Crystal record: Re2ZnAl (P4/mmm)

This crystal was modelled from Mn2ZnAl (P4/mmm; itself made from MnZn by substitution) by replacing Mn by Re.

We optimised the atoms and lattice with plane-wave PBEsol in VASP, keeping the symmetry. We then ran SCAN (VASP) on the result. For comparison we relaxed it with the machine-learned potential SevenNet-l3i5.

Computing times, on virtual CPUs of a shared server
Method | k-points | One run
PBEsol (VASP) | 14×14×6 | 77 s on 1 CPU
SCAN (VASP) | 14×14×6 | 13 min on 1 CPU
SevenNet-l3i5 | n/a | under 1 s on 1 CPU
One run is the wall time to compute the 4-atom cell from scratch, at fixed geometry with those k-points, plus any analysis of its bands, orbitals and charges, which differs between methods.

A machine-learned potential finds that this structure, once disturbed, distorts and gains at least 162 meV per atom. The density of states is a broadened average over interpolated bands, and can be 20% or more from the value at the Fermi level itself. The Fermi velocity is from interpolated bands, which at times puts it 10 to 20% too low.

The crystal is tetragonal (P4/mmm). Its primitive cell in extended XYZ format, in Å:
4
Lattice="1.8726 0 1.8726 1.8726 0 -1.8726 0 8.1296 0" pbc="T T T"
Al 1.873 4.065 0
Re 0 6.08 0
Re 0 2.05 0
Zn 1.873 0 0

Property | Method and value
Formation energy (eV/atom) | PBEsol gives 0.254, SevenNet-l3i5 gives 0.135
Volume per atom (Å³) | PBEsol gives 14.25, SevenNet-l3i5 gives 14.67
Density of states at E_F (states/eV per atom) | PBEsol gives 0.93, SCAN gives 0.84
Mean Fermi velocity (10⁵ m/s) | PBEsol gives 5.3, SCAN gives 5.6

It has no band gap in PBEsol, and the states at the Fermi level are mainly Re d.

At 0 K, SevenNet-l3i5 finds almost no stiffness against one strain. In PBEsol it is unstable against its elements.